Relaxed structures: WO3

One point defect at a time was put into WO3: W vacancy; Cu interstitial. The perfect cell has 32 atoms. Its lattice was held, and the atoms relaxed.

A neutral W vacancy in WO3 (P4/nmm), 32-atom cell, spin-polarized, relaxed in r2SCAN:
{"group": "I4mm", "cell": {"a": 10.601, "c": 7.94}, "sites": [["O", "2a", 0, 0, 0.1054], ["O", "2a", 0, 0, 0.5097], ["O", "4b", 0, 0.5, 0.4931], ["O", "8c", 0.1232, 0.1232, 0.7802], ["O", "8c", 0.1354, 0.1354, 0.1974], ["O", "8c", 0.2288, 0.2288, 0.5006], ["O", "16e", 0.123, 0.3743, 0.7488], ["W", "2a", 0, 0, 0.722], ["W", "4b", 0, 0.5, 0.2119], ["W", "8c", 0.249, 0.249, 0.2829]]}

A neutral W vacancy in WO3 (P4/nmm), 32-atom cell, spin-polarized, relaxed in r2SCAN+rVV10:
{"group": "I4mm", "cell": {"a": 10.588, "c": 7.897}, "sites": [["O", "2a", 0, 0, 0.0997], ["O", "2a", 0, 0, 0.5165], ["O", "4b", 0, 0.5, 0.489], ["O", "8c", 0.1236, 0.1236, 0.7877], ["O", "8c", 0.1329, 0.1329, 0.1973], ["O", "8c", 0.2264, 0.2264, 0.5004], ["O", "16e", 0.1244, 0.3746, 0.245], ["W", "2a", 0, 0, 0.7297], ["W", "4b", 0, 0.5, 0.2094], ["W", "8c", 0.2491, 0.2491, 0.2845]]}

A neutral Cu interstitial in WO3 (P4/nmm), 32-atom cell, relaxed in r2SCAN:
{"group": "I-4m2", "cell": {"a": 10.601, "c": 7.94}, "sites": [["Cu", "2d", 0, 0.5, 0.75], ["O", "8g", 0.1249, 0.1249, 0.5], ["O", "8g", 0.125, 0.125, 0], ["O", "8i", 0, 0.2501, 0.2437], ["O", "8i", 0, 0.2563, 0.7459], ["O", "16j", 0.1237, 0.3755, 0.5012], ["W", "8i", 0, 0.2488, 0.4631], ["W", "8i", 0, 0.2496, 0.9672]]}

A neutral Cu interstitial in WO3 (P4/nmm), 32-atom cell, relaxed in r2SCAN+rVV10:
{"group": "I-4m2", "cell": {"a": 10.588, "c": 7.897}, "sites": [["Cu", "2d", 0, 0.5, 0.75], ["O", "8g", 0.1249, 0.1249, 0.5], ["O", "8g", 0.125, 0.125, 0], ["O", "8i", 0, 0.2503, 0.2425], ["O", "8i", 0, 0.256, 0.7445], ["O", "16j", 0.1237, 0.3755, 0.5016], ["W", "8i", 0, 0.2488, 0.4633], ["W", "8i", 0, 0.2496, 0.9672]]}
